Relaxed structures: BaSc2Se4O12

In BaSc2Se4O12, every Se atom was replaced by S or Te. Each began in the structure of BaSc2Se4O12, and the atoms and the lattice relaxed within its symmetry.

BaSc2Se4O12 (P-1), relaxed in PBEsol (VASP):
{"group": "P-1", "cell": {"a": 5.343, "b": 7.063, "c": 7.93, "alpha": 86.55, "beta": 88.87, "gamma": 85.16}, "sites": [["Ba", "1a", 0, 0, 0], ["O", "2i", 0.0188, 0.7116, 0.5663], ["O", "2i", 0.1617, 0.6446, 0.8919], ["O", "2i", 0.24, 0.9331, 0.2931], ["O", "2i", 0.2788, 0.0228, 0.6749], ["O", "2i", 0.2944, 0.4387, 0.2153], ["O", "2i", 0.4184, 0.2403, 0.901], ["Sc", "1b", 0, 0, 0.5], ["Sc", "1e", 0.5, 0.5, 0], ["Se", "2i", 0.0175, 0.5427, 0.7288], ["Se", "2i", 0.476, 0.1993, 0.6897]]}

BaSc2S4O12 (P-1), relaxed in PBEsol (VASP):
{"group": "P-1", "cell": {"a": 5.18, "b": 6.896, "c": 7.899, "alpha": 85.81, "beta": 89.45, "gamma": 85.05}, "sites": [["Ba", "1a", 0, 0, 0], ["O", "2i", 0.022, 0.712, 0.5888], ["O", "2i", 0.1624, 0.6405, 0.882], ["O", "2i", 0.2654, 0.9313, 0.3048], ["O", "2i", 0.2706, 0.0468, 0.6854], ["O", "2i", 0.2747, 0.413, 0.2021], ["O", "2i", 0.4524, 0.2294, 0.8946], ["S", "2i", 0.0073, 0.5593, 0.7367], ["S", "2i", 0.4738, 0.1949, 0.7011], ["Sc", "1b", 0, 0, 0.5], ["Sc", "1e", 0.5, 0.5, 0]]}

BaSc2S4O12 (P-1), relaxed in r2SCAN (VASP):
{"group": "P-1", "cell": {"a": 5.216, "b": 6.853, "c": 7.958, "alpha": 94.78, "beta": 90.19, "gamma": 94.44}, "sites": [["Ba", "1a", 0, 0, 0], ["O", "2i", 0.0212, 0.2923, 0.5909], ["O", "2i", 0.1628, 0.3618, 0.8815], ["O", "2i", 0.2661, 0.0687, 0.3098], ["O", "2i", 0.2736, 0.9512, 0.6847], ["O", "2i", 0.2775, 0.6059, 0.1967], ["O", "2i", 0.4665, 0.7704, 0.8885], ["S", "2i", 0.0041, 0.5615, 0.2585], ["S", "2i", 0.4787, 0.805, 0.6978], ["Sc", "1b", 0, 0, 0.5], ["Sc", "1e", 0.5, 0.5, 0]]}

BaSc2Te4O12 (P-1), relaxed in PBEsol (VASP):
{"group": "P-1", "cell": {"a": 5.593, "b": 7.09, "c": 7.932, "alpha": 87.57, "beta": 88.73, "gamma": 86.2}, "sites": [["Ba", "1a", 0, 0, 0], ["O", "2i", 0.0195, 0.7074, 0.5548], ["O", "2i", 0.1627, 0.6467, 0.9086], ["O", "2i", 0.2144, 0.9312, 0.286], ["O", "2i", 0.299, 0.0042, 0.6477], ["O", "2i", 0.315, 0.4446, 0.2222], ["O", "2i", 0.3997, 0.2505, 0.8923], ["Sc", "1b", 0, 0, 0.5], ["Sc", "1e", 0.5, 0.5, 0], ["Te", "2i", 0.0166, 0.5225, 0.7323], ["Te", "2i", 0.4945, 0.2078, 0.6643]]}

BaSc2S4O12 (P-1), held on the lattice of BaSc2Se4O12, relaxed in HSE06 (VASP):
{"group": "P-1", "cell": {"a": 5.364, "b": 7.23, "c": 7.973, "alpha": 86.59, "beta": 88.8, "gamma": 85.38}, "sites": [["Ba", "1a", 0, 0, 0], ["O", "2i", 0.0173, 0.7374, 0.6121], ["O", "2i", 0.1782, 0.646, 0.8849], ["O", "2i", 0.2517, 0.3892, 0.1763], ["O", "2i", 0.2663, 0.0676, 0.6836], ["O", "2i", 0.2807, 0.9273, 0.3153], ["O", "2i", 0.4633, 0.2516, 0.8721], ["S", "2i", 0.009, 0.5838, 0.7475], ["S", "2i", 0.476, 0.1986, 0.6883], ["Sc", "1b", 0, 0, 0.5], ["Sc", "1e", 0.5, 0.5, 0]]}

BaSc2S4O12 (P-1), held on the lattice of BaSc2Se4O12, relaxed in PBEsol (VASP):
{"group": "P-1", "cell": {"a": 5.343, "b": 7.063, "c": 7.929, "alpha": 86.53, "beta": 88.87, "gamma": 85.15}, "sites": [["Ba", "1a", 0, 0, 0], ["O", "2i", 0.0193, 0.7252, 0.5998], ["O", "2i", 0.1732, 0.6442, 0.8839], ["O", "2i", 0.2591, 0.4028, 0.1872], ["O", "2i", 0.2677, 0.0555, 0.6836], ["O", "2i", 0.2739, 0.9323, 0.3089], ["O", "2i", 0.4542, 0.2404, 0.8846], ["S", "2i", 0.0108, 0.5707, 0.7423], ["S", "2i", 0.4749, 0.1949, 0.6943], ["Sc", "1b", 0, 0, 0.5], ["Sc", "1e", 0.5, 0.5, 0]]}

BaSc2S4O12 (P-1), held on the lattice of BaSc2Se4O12, relaxed in r2SCAN (VASP):
{"group": "P-1", "cell": {"a": 5.383, "b": 7.076, "c": 7.975, "alpha": 85.64, "beta": 89.49, "gamma": 84.95}, "sites": [["Ba", "1a", 0, 0, 0], ["O", "2i", 0.0188, 0.7228, 0.6023], ["O", "2i", 0.1718, 0.6427, 0.8848], ["O", "2i", 0.2617, 0.3838, 0.1809], ["O", "2i", 0.2692, 0.0596, 0.6849], ["O", "2i", 0.2767, 0.9322, 0.3154], ["O", "2i", 0.469, 0.2436, 0.8768], ["S", "2i", 0.0006, 0.5746, 0.7483], ["S", "2i", 0.4767, 0.196, 0.6898], ["Sc", "1b", 0, 0, 0.5], ["Sc", "1e", 0.5, 0.5, 0]]}
